Relaxed structures: NbC

Films of NbC with (110) faces were cut to different thicknesses. Each has the bulk's composition, and bare surfaces. The in-plane lattice was held at the bulk's, and all atoms relaxed.

The (110) surface of NbC (F-43m), 10.3 Å film, relaxed in PBE (VASP):
12
Lattice="4.8368 0 0 0 3.4201 0 0 0 21.5512" pbc="T T F"
C 2.414 1.71 6.484
Nb 3.456 0 6.717
C 0.052 0 8.175
Nb 1.294 1.71 8.216
Nb 3.634 0 9.881
C 2.452 1.71 9.978
C 0.033 0 11.573
Nb 1.216 1.71 11.67
Nb 3.713 0 13.335
C 2.47 1.71 13.376
Nb 1.037 1.71 14.834
C 4.832 0 15.067

The (110) surface of NbC (F-43m), 13.7 Å film, relaxed in PBE (VASP):
16
Lattice="4.8368 0 0 0 3.4201 0 0 0 24.9717" pbc="T T F"
C 2.416 1.71 6.482
Nb 3.467 0 6.716
C 0.06 0 8.169
Nb 1.305 1.71 8.216
Nb 3.655 0 9.878
C 2.449 1.71 9.982
C 4.812 0 11.637
Nb 1.182 1.71 11.627
Nb 3.6 0 13.344
C 2.394 1.71 13.335
C 0.031 0 14.99
Nb 1.237 1.71 15.094
Nb 3.724 0 16.755
C 2.479 1.71 16.803
Nb 1.049 1.71 18.256
C 4.834 0 18.49
